Relaxed structures from a DFT study of Fe on Ta's site in Ta3N5 (Cmcm)

They can include metastable forms and reference structures, such as a clean host or a free molecule. Learned potentials proposed many of the starting structures, and made any amorphous part.

A periodic cell (FeN50Ta29, charge +5), relaxed in r2SCAN:
80
Lattice="0 -10.2616 0 0 0 10.2984 -9.6807 -5.1308 0" pbc="T T T"
Ta -9.678 -6.757 0.547
Ta -7.742 -11.662 0.629
Ta -3.879 -11.627 0.629
Ta -5.799 -6.497 0.62
Ta -1.934 -6.534 0.624
N -0.003 -7.369 0.731
N -5.843 -12.22 0.796
N -7.719 -7.066 0.81
N -3.838 -7.097 0.801
N -1.963 -1.948 0.803
N -7.772 -9.79 1.201
N -3.87 -9.779 1.227
N -1.9 -4.664 1.205
N -5.825 -4.645 1.224
N -0.008 -9.841 1.97
N -7.905 -12.554 2.574
Ta -7.738 -8.296 2.57
Ta -3.912 -8.252 2.573
Fe -0.009 -8.051 2.563
N -5.784 -7.651 2.574
N -1.783 -7.411 2.575
Ta -1.961 -3.17 2.575
Ta -5.795 -3.117 2.576
N -3.907 -2.517 2.574
N -0.004 -2.482 2.573
N -9.679 -14.965 3.163
N -7.766 -9.789 3.944
N -3.852 -9.777 3.924
N -1.877 -4.663 3.946
N -5.825 -4.642 3.925
N -5.846 -12.217 4.349
N -7.718 -7.066 4.336
N -3.84 -7.09 4.341
N -1.964 -1.95 4.343
N -0.003 -7.372 4.409
Ta -7.749 -11.659 4.518
Ta -3.88 -11.629 4.518
Ta -5.799 -6.491 4.529
Ta -1.936 -6.533 4.526
Ta -9.677 -6.76 4.599
Ta -7.703 -8.919 5.771
Ta -3.884 -8.907 5.759
Ta -5.794 -3.768 5.763
Ta -1.977 -3.783 5.771
N -7.716 -13.416 5.944
N -5.814 -8.282 5.907
N -1.96 -8.286 5.943
N -9.674 -8.239 5.859
N -3.86 -3.155 5.902
Ta -9.679 -13.863 5.986
N -0.001 -0.409 6.199
N -7.772 -10.735 6.381
N -3.881 -10.743 6.362
N -5.793 -5.61 6.365
N -1.947 -5.603 6.384
N -9.68 -12.9 7.723
N -5.75 -12.915 7.723
Ta -7.593 -12.217 7.726
Ta -3.819 -12.239 7.723
N -7.804 -7.776 7.723
N -3.918 -7.794 7.727
Ta -5.834 -7.109 7.724
Ta -2.07 -7.083 7.723
Ta -9.667 -6.982 7.715
N -1.862 -2.649 7.72
N -7.761 -10.732 9.065
N -3.867 -10.746 9.082
N -5.796 -5.611 9.083
N -1.916 -5.604 9.067
N -9.679 -5.547 9.237
N -7.717 -13.419 9.505
Ta -0.001 -8.736 9.455
N -5.814 -8.284 9.542
N -1.959 -8.293 9.508
N -3.861 -3.158 9.543
N -9.676 -8.235 9.581
Ta -7.703 -8.915 9.668
Ta -3.884 -8.906 9.687
Ta -5.795 -3.769 9.686
Ta -1.979 -3.783 9.677

A periodic cell (FeN50Ta29, charge +4, atomic moments summing to 3 μB), relaxed in r2SCAN:
80
Lattice="0 -10.2616 0 0 0 10.2984 -9.6807 -5.1308 0" pbc="T T T"
Ta -9.674 -6.788 0.54
Ta -7.729 -11.659 0.638
Ta -3.881 -11.633 0.637
Ta -5.789 -6.495 0.627
Ta -1.946 -6.525 0.642
N -0.003 -7.273 0.688
N -5.822 -12.233 0.76
N -7.719 -7.078 0.801
N -3.858 -7.107 0.762
N -1.957 -1.952 0.796
N -7.751 -9.793 1.208
N -3.87 -9.778 1.225
N -1.93 -4.66 1.21
N -5.821 -4.644 1.228
N -0.011 -9.892 1.986
N -7.799 -12.635 2.572
Ta -7.718 -8.278 2.571
Ta -3.881 -8.248 2.57
Fe -0.008 -7.861 2.572
N -5.78 -7.597 2.572
N -1.883 -7.475 2.572
Ta -5.828 -3.117 2.574
Ta -1.982 -3.149 2.573
N -3.905 -2.467 2.575
N -0.003 -2.501 2.573
N -0.006 -9.879 3.146
N -7.744 -9.792 3.939
N -3.856 -9.775 3.916
N -1.928 -4.661 3.941
N -5.817 -4.644 3.924
N -7.722 -7.08 4.345
N -5.824 -12.23 4.384
N -3.86 -7.11 4.381
N -1.96 -1.953 4.351
Ta -7.732 -11.658 4.511
Ta -3.883 -11.626 4.514
N -0.003 -7.278 4.454
Ta -5.793 -6.498 4.52
Ta -1.947 -6.528 4.506
Ta -9.678 -6.787 4.606
Ta -7.697 -8.927 5.77
Ta -3.89 -8.904 5.753
Ta -5.788 -3.767 5.759
Ta -1.985 -3.792 5.771
N -7.716 -13.427 5.945
N -9.676 -8.256 5.868
N -5.82 -8.293 5.915
N -1.96 -8.296 5.943
N -3.856 -3.162 5.914
Ta -0.002 -8.721 5.982
N 0.001 -0.41 6.192
N -7.737 -10.746 6.375
N -3.874 -10.745 6.364
N -5.802 -5.611 6.363
N -1.957 -5.614 6.374
N -9.679 -12.901 7.724
N -5.742 -12.915 7.725
Ta -7.581 -12.23 7.726
Ta -3.809 -12.227 7.726
N -7.814 -7.771 7.723
N -3.926 -7.794 7.721
Ta -5.844 -7.105 7.722
Ta -2.081 -7.096 7.723
Ta -9.667 -6.963 7.723
N -1.856 -2.642 7.725
N -7.726 -10.744 9.071
N -3.86 -10.742 9.087
N -5.799 -5.614 9.079
N -1.956 -5.615 9.068
N -9.678 -5.542 9.25
N -7.715 -13.429 9.504
Ta -0.002 -8.72 9.463
N -5.822 -8.292 9.531
N -1.959 -8.297 9.505
N -3.857 -3.166 9.535
N -9.678 -8.258 9.576
Ta -7.7 -8.924 9.673
Ta -3.892 -8.896 9.688
Ta -5.79 -3.772 9.688
Ta -1.99 -3.795 9.673

A periodic cell (FeN50Ta29, charge -3, atomic moments summing to 2 μB), relaxed in r2SCAN:
80
Lattice="0 -10.2616 0 0 0 10.2984 -9.6807 -5.1308 0" pbc="T T T"
Ta -7.737 -11.627 0.605
Ta -3.861 -11.631 0.62
Ta -9.676 -6.475 0.613
Ta -5.809 -6.506 0.623
Ta -1.928 -6.5 0.61
N -9.679 -12.203 0.742
N -5.797 -12.232 0.768
N -7.748 -7.088 0.771
N -3.88 -7.103 0.765
N -1.934 -1.957 0.773
N -9.671 -14.892 1.187
N -7.744 -9.778 1.227
N -3.888 -9.781 1.234
N -5.796 -4.651 1.231
N -1.938 -4.648 1.225
N -7.734 -12.687 2.576
Ta -7.782 -8.261 2.584
Ta -3.885 -8.246 2.584
Ta -0.013 -8.249 2.599
N -5.811 -7.569 2.578
N -1.948 -7.558 2.571
Ta -5.817 -3.114 2.587
Ta -1.922 -3.129 2.588
N -0.003 -2.499 2.552
N -3.87 -2.434 2.582
N -0.026 -9.833 3.741
N -7.76 -9.802 3.935
N -3.86 -9.785 3.928
N -5.818 -4.654 3.926
N -1.928 -4.674 3.934
N -5.805 -12.243 4.398
N -7.748 -7.086 4.385
N -3.875 -7.107 4.394
N 0 -7.13 4.394
N -1.932 -1.967 4.391
Ta -3.856 -11.636 4.535
Ta -5.817 -6.501 4.54
Ta -7.761 -11.69 4.573
Ta -1.919 -6.559 4.581
Ta -9.674 -6.419 4.598
Fe -0.001 -8.961 5.455
Ta -7.75 -8.909 5.754
Ta -3.826 -8.879 5.789
Ta -1.928 -3.776 5.753
Ta -5.853 -3.748 5.793
N -7.761 -13.422 5.933
N -9.676 -8.343 5.903
N -5.806 -8.294 5.909
N -1.919 -8.291 5.938
N -3.868 -3.168 5.908
N -7.71 -10.745 6.395
N -3.857 -10.748 6.377
N -9.672 -5.56 6.365
N -5.817 -5.618 6.38
N -1.95 -5.614 6.396
Ta -9.675 -7.043 7.644
N -5.788 -12.988 7.729
Ta -7.771 -12.312 7.689
Ta -3.854 -12.287 7.711
N -3.892 -7.864 7.739
N -7.745 -7.814 7.726
Ta -5.811 -7.157 7.715
Ta -1.886 -7.184 7.694
N -1.928 -2.672 7.718
N -9.676 -12.79 7.9
N -7.714 -10.738 9.079
N -3.882 -10.745 9.075
N -9.678 -5.598 9.074
N -5.791 -5.614 9.077
N -1.967 -5.609 9.079
N -5.823 -8.283 9.549
N -3.857 -3.152 9.544
N -0.001 -3.153 9.536
N -7.715 -13.431 9.557
Ta -0.002 -8.862 9.646
N -1.959 -8.306 9.555
Ta -7.773 -8.887 9.662
Ta -3.889 -8.889 9.675
Ta -5.801 -3.76 9.68
Ta -1.918 -3.761 9.667

A periodic cell (FeN50Ta29, charge -3, atomic moments summing to 3.8 μB), relaxed in r2SCAN:
80
Lattice="0 -10.2616 0 0 0 10.2984 -9.6807 -5.1308 0" pbc="T T T"
Ta -7.747 -11.636 0.608
Ta -3.865 -11.636 0.62
Ta -9.676 -6.479 0.629
Ta -5.806 -6.507 0.622
Ta -1.921 -6.506 0.608
N 0 -7.077 0.74
N -5.802 -12.237 0.761
N -7.744 -7.093 0.765
N -3.877 -7.106 0.759
N -1.937 -1.962 0.766
N -9.666 -14.893 1.187
N -7.744 -9.785 1.234
N -3.89 -9.783 1.228
N -5.792 -4.653 1.227
N -1.942 -4.654 1.232
N -7.727 -12.701 2.57
Ta -0.011 -8.251 2.621
Ta -7.777 -8.25 2.588
Ta -3.889 -8.244 2.578
N -5.815 -7.555 2.572
N -1.955 -7.577 2.572
Ta -5.814 -3.111 2.582
Ta -1.928 -3.119 2.589
N -0.003 -2.487 2.555
N -3.867 -2.417 2.574
N -0.015 -9.799 3.78
N -7.693 -9.774 3.932
N -3.867 -9.783 3.923
N -5.811 -4.652 3.921
N -1.993 -4.645 3.93
N 0 -6.933 4.285
N -5.797 -12.242 4.384
N -7.756 -7.079 4.391
N -3.885 -7.105 4.382
N -1.925 -1.957 4.399
Ta -7.767 -11.66 4.548
Ta -3.861 -11.634 4.541
Ta -5.817 -6.499 4.541
Ta -1.913 -6.528 4.55
Ta -9.678 -6.39 4.608
Fe -0.005 -8.977 5.652
Ta -7.743 -8.902 5.756
Ta -3.832 -8.876 5.767
Ta -1.933 -3.769 5.755
Ta -5.847 -3.744 5.771
N -7.755 -13.397 5.898
N -9.678 -8.384 5.917
N -5.798 -8.286 5.909
N -1.922 -8.271 5.901
N -3.877 -3.154 5.911
N -7.711 -10.741 6.387
N -3.853 -10.742 6.378
N -9.651 -5.661 6.428
N -5.826 -5.612 6.377
N -1.957 -5.612 6.385
N -5.797 -12.986 7.725
Ta -7.77 -12.306 7.686
Ta -3.861 -12.291 7.714
N -3.879 -7.854 7.731
N -7.734 -7.84 7.732
Ta -5.8 -7.161 7.716
Ta -1.887 -7.176 7.687
Ta -9.669 -7.131 7.677
N -1.939 -2.704 7.729
N -9.676 -12.829 7.857
N -7.718 -10.745 9.078
N -3.883 -10.748 9.07
N -5.794 -5.618 9.071
N -1.958 -5.614 9.077
N -0.008 -0.495 9.082
N -7.724 -13.436 9.545
N -5.814 -8.288 9.546
N -1.951 -8.309 9.544
N -3.866 -3.156 9.545
Ta -0.004 -8.894 9.643
N 0.001 -3.185 9.564
Ta -7.764 -8.899 9.678
Ta -3.881 -8.894 9.673
Ta -5.809 -3.765 9.677
Ta -1.927 -3.769 9.676

A periodic cell (FeN50Ta29, charge -1, atomic moments summing to 3.8 μB), relaxed in r2SCAN:
80
Lattice="0 -10.2616 0 0 0 10.2984 -9.6807 -5.1308 0" pbc="T T T"
Ta -7.73 -11.625 0.607
Ta -3.861 -11.628 0.616
Ta -9.676 -6.484 0.618
Ta -5.81 -6.5 0.617
Ta -1.94 -6.495 0.61
N 0 -7.084 0.748
N -5.799 -12.229 0.767
N -7.749 -7.091 0.767
N -3.88 -7.1 0.765
N -1.931 -1.961 0.769
N -7.751 -9.773 1.221
N -3.874 -9.78 1.23
N -0.001 -9.772 1.234
N -5.808 -4.649 1.227
N -1.933 -4.643 1.22
N -7.747 -12.68 2.575
Ta -7.761 -8.259 2.575
Ta -3.881 -8.248 2.575
Ta -0.01 -8.237 2.556
N -5.809 -7.582 2.578
N -1.937 -7.547 2.573
Ta -5.821 -3.116 2.576
Ta -1.939 -3.127 2.575
N -3.874 -2.45 2.58
N -0.001 -2.439 2.568
N -7.791 -9.802 3.934
N -3.857 -9.786 3.926
N -0.001 -9.796 3.863
N -5.822 -4.654 3.925
N -1.886 -4.67 3.933
N -5.814 -12.236 4.396
N -0.002 -7.208 4.426
N -7.741 -7.104 4.379
N -3.868 -7.105 4.393
N -1.938 -1.974 4.383
Ta -3.865 -11.638 4.533
Ta -9.677 -6.503 4.548
Ta -5.811 -6.503 4.537
Ta -7.751 -11.681 4.569
Ta -1.93 -6.546 4.569
Fe -0.004 -8.954 5.558
Ta -7.745 -8.905 5.756
Ta -3.837 -8.894 5.779
Ta -5.841 -3.761 5.781
Ta -1.933 -3.773 5.757
N -7.76 -13.426 5.933
N -9.676 -8.267 5.91
N -5.808 -8.301 5.909
N -1.917 -8.294 5.934
N -3.866 -3.174 5.909
N -9.675 -5.528 6.303
N -3.864 -10.753 6.373
N -7.738 -10.745 6.389
N -5.812 -5.622 6.374
N -1.941 -5.615 6.389
N -5.796 -12.982 7.724
Ta -7.764 -12.308 7.705
Ta -3.859 -12.286 7.713
N -3.88 -7.854 7.73
N -7.75 -7.804 7.722
Ta -5.802 -7.156 7.715
Ta -1.895 -7.177 7.71
Ta -9.671 -7.073 7.707
N -1.923 -2.67 7.718
N -9.677 -12.853 7.863
N -7.73 -10.737 9.075
N -3.88 -10.748 9.074
N -9.677 -5.585 9.068
N -5.794 -5.616 9.074
N -1.948 -5.607 9.076
N -5.818 -8.289 9.542
N -3.86 -3.158 9.54
N 0.001 -3.128 9.507
N -7.722 -13.423 9.559
N -1.955 -8.296 9.557
Ta -7.756 -8.89 9.663
Ta -3.885 -8.892 9.673
Ta -0.004 -8.847 9.651
Ta -5.804 -3.761 9.673
Ta -1.932 -3.76 9.664

A periodic cell (FeN50Ta29, charge +1, atomic moments summing to 2.1 μB), relaxed in r2SCAN:
80
Lattice="0 -10.2616 0 0 0 10.2984 -9.6807 -5.1308 0" pbc="T T T"
Ta -7.728 -11.632 0.609
Ta -3.86 -11.636 0.61
Ta -9.679 -6.479 0.644
Ta -5.812 -6.503 0.611
Ta -1.947 -6.501 0.61
N -5.801 -12.237 0.76
N -7.754 -7.103 0.764
N -3.882 -7.105 0.757
N -0.002 -7.095 0.753
N -1.93 -1.968 0.769
N -7.755 -9.772 1.218
N -3.871 -9.782 1.219
N -5.823 -4.652 1.22
N -1.93 -4.64 1.216
N -9.672 -14.907 1.281
N -7.745 -12.67 2.57
Ta -7.751 -8.252 2.57
Ta -3.875 -8.252 2.572
Ta -0.009 -8.213 2.559
N -5.81 -7.578 2.576
N -1.942 -7.543 2.568
Ta -5.823 -3.122 2.574
Ta -1.946 -3.124 2.578
N -3.875 -2.451 2.579
N -0.002 -2.394 2.598
N -7.769 -9.783 3.933
N -3.852 -9.795 3.914
N -5.811 -4.664 3.917
N -1.897 -4.658 3.93
N -0.005 -9.732 3.974
N -5.822 -12.254 4.397
N -7.741 -7.099 4.389
N -3.864 -7.129 4.401
N -0.001 -7.149 4.409
N -1.944 -1.974 4.392
Ta -7.757 -11.655 4.54
Ta -3.878 -11.645 4.514
Ta -9.677 -6.519 4.537
Ta -5.8 -6.515 4.522
Ta -1.918 -6.527 4.545
Fe -9.677 -14.071 5.656
Ta -7.741 -8.892 5.773
Ta -3.847 -8.916 5.782
Ta -5.826 -3.778 5.777
Ta -1.933 -3.763 5.774
N -7.789 -13.45 5.901
N -5.807 -8.315 5.91
N -1.886 -8.323 5.909
N -9.676 -8.206 5.908
N -3.866 -3.187 5.907
N -0.008 -0.351 6.338
N -7.768 -10.751 6.381
N -3.891 -10.766 6.368
N -5.799 -5.63 6.368
N -1.921 -5.623 6.377
N -5.815 -12.991 7.702
Ta -7.769 -12.301 7.7
Ta -3.865 -12.29 7.721
N -3.86 -7.864 7.703
N -7.746 -7.797 7.717
Ta -5.794 -7.159 7.719
Ta -1.889 -7.173 7.703
N -1.927 -2.67 7.711
N -9.674 -12.935 7.799
Ta -9.673 -7.081 7.751
N -3.866 -10.751 9.069
N -7.741 -10.743 9.068
N -5.799 -5.621 9.068
N -1.935 -5.612 9.065
N -0.003 -0.451 9.091
N -5.811 -8.295 9.53
N -3.865 -3.163 9.531
N 0.001 -3.128 9.497
N -7.731 -13.414 9.553
N -1.943 -8.282 9.552
Ta -7.751 -8.894 9.666
Ta -3.875 -8.892 9.67
Ta 0 -8.85 9.67
Ta -5.81 -3.762 9.672
Ta -1.934 -3.769 9.666

A periodic cell (FeN50Ta29, charge -2, atomic moments summing to 2.9 μB), relaxed in r2SCAN:
80
Lattice="0 -10.2616 0 0 0 10.2984 -9.6807 -5.1308 0" pbc="T T T"
Ta -7.735 -11.626 0.604
Ta -3.861 -11.629 0.618
Ta -9.676 -6.478 0.616
Ta -5.811 -6.502 0.619
Ta -1.934 -6.497 0.607
N 0.001 -7.077 0.743
N -5.799 -12.231 0.765
N -7.749 -7.088 0.771
N -3.88 -7.102 0.765
N -1.933 -1.958 0.771
N -7.747 -9.776 1.222
N -3.882 -9.78 1.231
N -0.001 -9.765 1.215
N -5.802 -4.649 1.229
N -1.939 -4.646 1.222
N -7.74 -12.677 2.575
Ta -7.776 -8.259 2.58
Ta -3.884 -8.245 2.577
Ta -0.008 -8.238 2.578
N -5.811 -7.575 2.579
N -1.942 -7.551 2.575
Ta -5.817 -3.114 2.578
Ta -1.927 -3.126 2.579
N -0.003 -2.478 2.557
N -3.873 -2.44 2.581
N -9.664 -14.934 3.807
N -7.776 -9.803 3.933
N -3.86 -9.786 3.926
N -5.819 -4.654 3.924
N -1.904 -4.671 3.932
N -5.808 -12.24 4.395
N 0 -7.17 4.414
N -7.749 -7.095 4.382
N -3.873 -7.105 4.393
N -1.93 -1.966 4.388
Ta -3.86 -11.638 4.536
Ta -5.817 -6.504 4.538
Ta -7.753 -11.685 4.57
Ta -1.925 -6.549 4.566
Ta -9.678 -6.439 4.577
Fe -0.025 -8.945 5.542
Ta -7.751 -8.91 5.753
Ta -3.84 -8.889 5.778
Ta -5.843 -3.756 5.782
Ta -1.925 -3.777 5.755
N -7.755 -13.423 5.929
N -9.676 -8.326 5.911
N -5.807 -8.296 5.908
N -1.925 -8.294 5.933
N -3.866 -3.168 5.908
N -9.661 -5.573 6.344
N -3.865 -10.751 6.375
N -7.714 -10.746 6.392
N -5.814 -5.62 6.376
N -1.955 -5.618 6.389
N -5.791 -12.986 7.727
Ta -7.768 -12.313 7.694
Ta -3.857 -12.289 7.712
N -3.885 -7.858 7.734
N -7.749 -7.808 7.723
Ta -5.806 -7.157 7.714
Ta -1.891 -7.178 7.704
Ta -9.669 -7.062 7.674
N -1.923 -2.672 7.719
N -9.678 -12.825 7.878
N -7.724 -10.737 9.075
N -3.882 -10.747 9.074
N -5.792 -5.616 9.074
N -1.953 -5.606 9.076
N -0.001 -0.462 9.078
N -5.821 -8.285 9.545
N -3.858 -3.154 9.542
N 0 -3.141 9.527
N -7.72 -13.428 9.556
N -1.957 -8.3 9.556
Ta -7.766 -8.889 9.664
Ta -3.888 -8.891 9.672
Ta -0.004 -8.858 9.652
Ta -5.802 -3.76 9.674
Ta -1.924 -3.758 9.665

A periodic cell (FeN50Ta29, charge -2, atomic moments summing to 4.7 μB), relaxed in r2SCAN:
80
Lattice="0 -10.2616 0 0 0 10.2984 -9.6807 -5.1308 0" pbc="T T T"
Ta -7.743 -11.634 0.614
Ta -3.865 -11.637 0.616
Ta -9.677 -6.491 0.618
Ta -5.806 -6.506 0.618
Ta -1.926 -6.503 0.615
N 0 -7.09 0.748
N -5.803 -12.234 0.758
N -7.745 -7.098 0.761
N -3.877 -7.103 0.757
N -1.936 -1.968 0.76
N -7.746 -9.783 1.228
N -3.884 -9.784 1.224
N 0 -9.778 1.218
N -5.802 -4.652 1.224
N -1.94 -4.652 1.227
N -7.734 -12.701 2.565
Ta -7.766 -8.25 2.581
Ta -0.012 -8.252 2.609
Ta -3.887 -8.246 2.574
N -5.814 -7.563 2.569
N -1.951 -7.575 2.566
Ta -5.817 -3.114 2.579
Ta -1.937 -3.119 2.583
N -0.002 -2.454 2.566
N -3.869 -2.429 2.571
N -9.679 -14.895 3.892
N -7.715 -9.78 3.929
N -3.868 -9.782 3.92
N -5.807 -4.651 3.92
N -1.964 -4.649 3.928
N -0.001 -6.999 4.304
N -5.802 -12.24 4.383
N -7.749 -7.089 4.382
N -3.88 -7.105 4.38
N -1.932 -1.961 4.385
Ta -7.766 -11.66 4.548
Ta -3.863 -11.631 4.537
Ta -5.813 -6.498 4.538
Ta -1.914 -6.529 4.549
Ta -9.678 -6.43 4.554
Ta -7.742 -8.9 5.754
Ta -3.834 -8.879 5.765
Fe 0 -8.939 5.783
Ta -1.933 -3.769 5.753
Ta -5.844 -3.747 5.769
N -7.753 -13.398 5.906
N -9.677 -8.336 5.914
N -5.799 -8.289 5.909
N -1.924 -8.266 5.905
N -3.873 -3.159 5.91
N -7.732 -10.741 6.384
N -3.855 -10.743 6.374
N -9.677 -5.644 6.377
N -5.825 -5.612 6.373
N -1.942 -5.61 6.383
N -5.801 -12.974 7.723
Ta -7.76 -12.302 7.697
Ta -3.859 -12.287 7.713
N -7.738 -7.832 7.728
N -3.874 -7.845 7.727
Ta -5.801 -7.157 7.715
Ta -1.898 -7.172 7.699
Ta -9.67 -7.125 7.685
N -1.935 -2.698 7.727
N -9.677 -12.901 7.81
N -7.732 -10.747 9.074
N -3.877 -10.746 9.07
N -9.678 -5.615 9.076
N -5.797 -5.616 9.069
N -1.944 -5.617 9.074
N -7.73 -13.431 9.547
N -5.813 -8.291 9.54
N -1.947 -8.303 9.546
N -3.866 -3.161 9.539
N 0 -3.172 9.545
Ta -7.76 -8.898 9.672
Ta -3.88 -8.893 9.674
Ta -0.003 -8.884 9.664
Ta -5.808 -3.763 9.677
Ta -1.93 -3.769 9.672

A periodic cell (FeN50Ta29, atomic moments summing to 2.9 μB), relaxed in r2SCAN:
80
Lattice="0 -10.2616 0 0 0 10.2984 -9.6807 -5.1308 0" pbc="T T T"
Ta -7.733 -11.623 0.602
Ta -3.866 -11.632 0.607
Ta -9.678 -6.485 0.639
Ta -5.808 -6.501 0.607
Ta -1.943 -6.493 0.606
N -5.805 -12.232 0.762
N -7.749 -7.096 0.766
N -3.878 -7.102 0.759
N -0.002 -7.088 0.754
N -1.933 -1.965 0.767
N -7.749 -9.771 1.219
N -3.867 -9.782 1.219
N -5.817 -4.65 1.219
N -1.935 -4.639 1.218
N -0.002 -9.772 1.278
N -7.754 -12.674 2.578
Ta -7.755 -8.251 2.574
Ta -3.879 -8.249 2.574
Ta -0.012 -8.218 2.566
N -5.809 -7.585 2.577
N -1.94 -7.538 2.574
Ta -5.828 -3.118 2.575
Ta -1.949 -3.119 2.575
N -3.881 -2.454 2.581
N -0.005 -2.402 2.592
N -7.787 -9.792 3.933
N -3.859 -9.794 3.916
N -5.823 -4.662 3.917
N -1.892 -4.66 3.931
N -0.012 -9.723 3.99
N -5.824 -12.249 4.403
N -0.005 -7.184 4.445
N -7.743 -7.1 4.385
N -3.863 -7.12 4.402
N -1.938 -1.968 4.389
Ta -3.877 -11.645 4.526
Ta -5.802 -6.509 4.527
Ta -1.923 -6.526 4.547
Ta -7.761 -11.662 4.551
Ta -9.678 -6.507 4.556
Fe -0.012 -8.919 5.652
Ta -7.739 -8.896 5.763
Ta -3.834 -8.912 5.768
Ta -5.85 -3.776 5.774
Ta -1.937 -3.764 5.767
N -7.808 -13.472 5.906
N -5.801 -8.322 5.907
N -1.866 -8.34 5.905
N -9.674 -8.219 5.906
N -3.87 -3.193 5.904
N -9.671 -5.486 6.349
N -7.751 -10.752 6.381
N -3.871 -10.762 6.368
N -5.806 -5.631 6.367
N -1.928 -5.621 6.378
N -5.812 -12.982 7.698
Ta -7.762 -12.306 7.696
Ta -3.86 -12.295 7.711
N -3.855 -7.856 7.7
N -7.745 -7.802 7.719
Ta -5.79 -7.163 7.712
Ta -1.888 -7.174 7.701
Ta -9.664 -7.067 7.722
N -1.918 -2.667 7.713
N -9.673 -12.937 7.787
N -3.874 -10.752 9.067
N -7.754 -10.742 9.066
N -9.676 -5.58 9.091
N -5.796 -5.62 9.066
N -1.919 -5.612 9.064
N -7.73 -13.418 9.549
N -9.678 -8.252 9.511
N -5.809 -8.297 9.529
N -1.942 -8.289 9.547
N -3.864 -3.168 9.528
Ta -7.754 -8.89 9.663
Ta -3.874 -8.896 9.67
Ta 0 -8.852 9.674
Ta -5.808 -3.766 9.671
Ta -1.929 -3.763 9.665

A periodic cell (FeN50Ta29, charge -4, atomic moments summing to 1.2 μB), relaxed in r2SCAN:
80
Lattice="0 -10.2616 0 0 0 10.2984 -9.6807 -5.1308 0" pbc="T T T"
Ta -7.732 -11.63 0.607
Ta -3.863 -11.644 0.612
Ta -9.674 -6.48 0.61
Ta -5.804 -6.506 0.613
Ta -1.923 -6.494 0.612
N -0.002 -7.075 0.721
N -5.798 -12.236 0.755
N -7.741 -7.086 0.773
N -3.88 -7.103 0.756
N -1.928 -1.954 0.774
N -9.66 -14.892 1.189
N -7.74 -9.78 1.224
N -3.892 -9.787 1.227
N -5.791 -4.649 1.224
N -1.937 -4.645 1.225
N -7.737 -12.687 2.573
Ta -7.778 -8.262 2.582
Ta -3.878 -8.248 2.58
Ta -0.009 -8.244 2.594
N -9.676 -7.635 2.553
N -5.805 -7.565 2.577
N -1.949 -7.547 2.564
Ta -5.819 -3.107 2.58
Ta -1.925 -3.117 2.584
N -3.87 -2.434 2.578
N -0.06 -9.83 3.737
N -7.76 -9.803 3.932
N -3.862 -9.79 3.916
N -5.821 -4.654 3.917
N -1.944 -4.672 3.929
N -5.807 -12.249 4.403
N -7.745 -7.076 4.379
N -3.87 -7.12 4.4
N 0 -7.134 4.405
N -1.925 -1.964 4.388
Ta -3.861 -11.641 4.523
Ta -5.81 -6.504 4.531
Ta -7.759 -11.692 4.564
Ta -1.904 -6.552 4.569
Ta -9.673 -6.418 4.596
Fe -9.664 -14.104 5.459
Ta -1.926 -3.776 5.748
Ta -7.759 -8.915 5.752
Ta -3.83 -8.886 5.79
Ta -5.849 -3.747 5.784
N -7.776 -13.439 5.94
N -9.674 -8.345 5.891
N -5.807 -8.293 5.895
N -1.919 -8.302 5.937
N -3.868 -3.172 5.902
N -3.854 -10.758 6.372
N -7.707 -10.75 6.393
N -9.657 -5.56 6.367
N -5.806 -5.619 6.373
N -1.939 -5.617 6.392
Ta -9.674 -7.048 7.64
N -5.792 -12.991 7.719
Ta -7.769 -12.317 7.682
Ta -3.849 -12.297 7.705
N -3.892 -7.868 7.723
N -7.741 -7.821 7.721
Ta -5.816 -7.161 7.704
Ta -1.891 -7.185 7.688
N -1.925 -2.673 7.715
N -9.68 -12.782 7.91
N -7.713 -10.739 9.077
N -3.882 -10.748 9.07
N -9.678 -5.599 9.073
N -5.792 -5.614 9.068
N -1.97 -5.606 9.077
N -7.718 -13.438 9.546
N -9.679 -8.286 9.538
N -5.819 -8.28 9.546
N -1.965 -8.313 9.549
N -3.855 -3.154 9.538
Ta -0.005 -8.856 9.643
Ta -7.776 -8.889 9.654
Ta -3.895 -8.893 9.678
Ta -5.797 -3.757 9.671
Ta -1.918 -3.757 9.661
